Relaxed structures: Y8Si3PTe4

In Y8Si3PTe4, one Y atom in 16 (next to 3 Si and 3 Te) was replaced by Gd or Hf. All runs used one cell of 32 atoms, in which the atoms and the lattice relaxed.

Y8Si3PTe4 (R-3m), relaxed in PBEsol:
{"group": "R-3m", "cell": {"a": 8.291, "c": 20.922}, "sites": [["P", "3b", 0, 0, 0.5], ["Si", "9d", 0, 0.5, 0.5], ["Te", "3a", 0, 0, 0], ["Te", "9e", 0, 0.5, 0], ["Y", "6c", 0, 0, 0.2406], ["Y", "18h", 0.0007, 0.5004, 0.2393]]}

Gd substituting for Y (next to 3 Si and 3 Te) in Y8Si3PTe4 (R-3m), 1 in 16, spin-polarized, relaxed in PBEsol:
{"group": "R3m", "cell": {"a": 8.296, "c": 41.861}, "sites": [["Gd", "3a", 0, 0, 0.8793], ["P", "3a", 0, 0, 0.2501], ["P", "3a", 0, 0, 0.75], ["Si", "9b", 0.0002, 0.5001, 0.2501], ["Si", "9b", 0.1668, 0.3336, 0.0833], ["Te", "3a", 0, 0, 0], ["Te", "3a", 0, 0, 0.5], ["Te", "9b", 0.0001, 0.5, 0.0001], ["Te", "9b", 0.1675, 0.335, 0.8332], ["Y", "3a", 0, 0, 0.1201], ["Y", "3a", 0, 0, 0.3797], ["Y", "3a", 0, 0, 0.6205], ["Y", "9b", 0.0007, 0.5004, 0.8804], ["Y", "9b", 0.0007, 0.5004, 0.3803], ["Y", "9b", 0.167, 0.3341, 0.453], ["Y", "9b", 0.1671, 0.3343, 0.9531]]}

Gd substituting for Y (next to 3 Si and 3 Te) in Y8Si3PTe4 (R-3m), 1 in 16, spin-polarized, relaxed in r2SCAN:
{"group": "R3m", "cell": {"a": 8.426, "c": 42.474}, "sites": [["Gd", "3a", 0, 0, 0.1202], ["P", "3a", 0, 0, 0.25], ["P", "3a", 0, 0, 0.7499], ["Si", "9b", 0.0003, 0.5001, 0.2501], ["Si", "9b", 0.1669, 0.3339, 0.0832], ["Te", "3a", 0, 0, 0.5], ["Te", "3a", 0, 0, 0], ["Te", "9b", 0.0018, 0.5009, 0.5002], ["Te", "9b", 0.1667, 0.3335, 0.3333], ["Y", "3a", 0, 0, 0.3799], ["Y", "3a", 0, 0, 0.6199], ["Y", "3a", 0, 0, 0.8803], ["Y", "9b", 0.0004, 0.5002, 0.6193], ["Y", "9b", 0.0004, 0.5002, 0.1193], ["Y", "9b", 0.1668, 0.3335, 0.7139], ["Y", "9b", 0.1669, 0.3337, 0.214]]}

Hf substituting for Y (next to 3 Si and 3 Te) in Y8Si3PTe4 (R-3m), 1 in 16, relaxed in PBEsol:
{"group": "R3m", "cell": {"a": 8.246, "c": 41.695}, "sites": [["Hf", "3a", 0, 0, 0.1166], ["P", "3a", 0, 0, 0.25], ["P", "3a", 0, 0, 0.7503], ["Si", "9b", 0.0091, 0.5046, 0.7514], ["Si", "9b", 0.1677, 0.3354, 0.583], ["Te", "3a", 0, 0, 0.0001], ["Te", "3a", 0, 0, 0.5], ["Te", "9b", 0.0022, 0.5011, 0.0005], ["Te", "9b", 0.1736, 0.3473, 0.8318], ["Y", "3a", 0, 0, 0.3818], ["Y", "3a", 0, 0, 0.6204], ["Y", "3a", 0, 0, 0.8782], ["Y", "9b", 0.0005, 0.5002, 0.8804], ["Y", "9b", 0.0013, 0.5007, 0.3805], ["Y", "9b", 0.1671, 0.3342, 0.953], ["Y", "9b", 0.1684, 0.3367, 0.4536]]}

Hf substituting for Y (next to 3 Si and 3 Te) in Y8Si3PTe4 (R-3m), 1 in 16, relaxed in r2SCAN:
{"group": "R3m", "cell": {"a": 8.37, "c": 42.315}, "sites": [["Hf", "3a", 0, 0, 0.8842], ["P", "3a", 0, 0, 0.2497], ["P", "3a", 0, 0, 0.75], ["Si", "9b", 0.0016, 0.5008, 0.7503], ["Si", "9b", 0.1717, 0.3434, 0.5819], ["Te", "3a", 0, 0, 0.5], ["Te", "3a", 0, 0, 0.9999], ["Te", "9b", 0.0129, 0.5064, 0.5016], ["Te", "9b", 0.1678, 0.3356, 0.3328], ["Y", "3a", 0, 0, 0.1212], ["Y", "3a", 0, 0, 0.38], ["Y", "3a", 0, 0, 0.6178], ["Y", "9b", 0.0004, 0.5002, 0.1193], ["Y", "9b", 0.0028, 0.5014, 0.88], ["Y", "9b", 0.1668, 0.3336, 0.714], ["Y", "9b", 0.167, 0.3339, 0.9526]]}
